Computed properties of TiWS3Te (P3m1)

This crystal was built from MoReS3Te (P3m1; itself made from MoS2 by substitution) by replacing Mo by V, then replacing V by Ti, then replacing Re by W.

VASP relaxed the cell in PBE+D3(BJ), with PBE PAW potentials (S, Ti_sv, Te, W_sv), a 450 eV cutoff, Gaussian smearing of 0.1 eV. That geometry also served for r2SCAN (VASP) and LDA (GPAW).

Computing times, on virtual CPUs of a shared server
Method | k-points | One run
PBE+D3(BJ) (VASP) | 12×12×3 | not given
LDA (GPAW) | 12×12×3 | 6.1 min on 2 CPUs
r2SCAN (VASP) | 12×12×3 | not given
One run is the wall time to compute the 6-atom cell from scratch, at fixed geometry with those k-points, plus any analysis of its bands, orbitals and charges, which differs between methods.

The density of states is a broadened average over interpolated bands, and can be 20% or more from the value at the Fermi level itself. The formation energy's elemental references include the S8 molecule. The spins were started parallel, and another order may lie lower.

The crystal is trigonal (P3m1). Its primitive cell in POSCAR format:
TiWS3Te
1.0
3.2434 0 0
-1.6217 2.8089 0
0 0 12.6723
S Ti Te W
3 1 1 1
Direct
0 0 0.6095
0.6667 0.3333 0.3815
0.6667 0.3333 0.1378
0.6667 0.3333 0.7218
0 0 0.8898
0 0 0.2597

Property | Method and value
Formation energy (eV/atom) | PBE+D3(BJ) gives −0.895
Spin moment per atom (μB) | PBE+D3(BJ) gives 0.07, r2SCAN gives 0.13, LDA gives 0.00
Volume per atom (Å³) | PBE+D3(BJ) gives 19.24
Density of states at E_F (states/eV per atom) | PBE+D3(BJ) gives 0.59, r2SCAN gives 0.42, LDA gives 0.70

It has no band gap in PBE+D3(BJ), and the states at the Fermi level are mainly Ti d and Te p.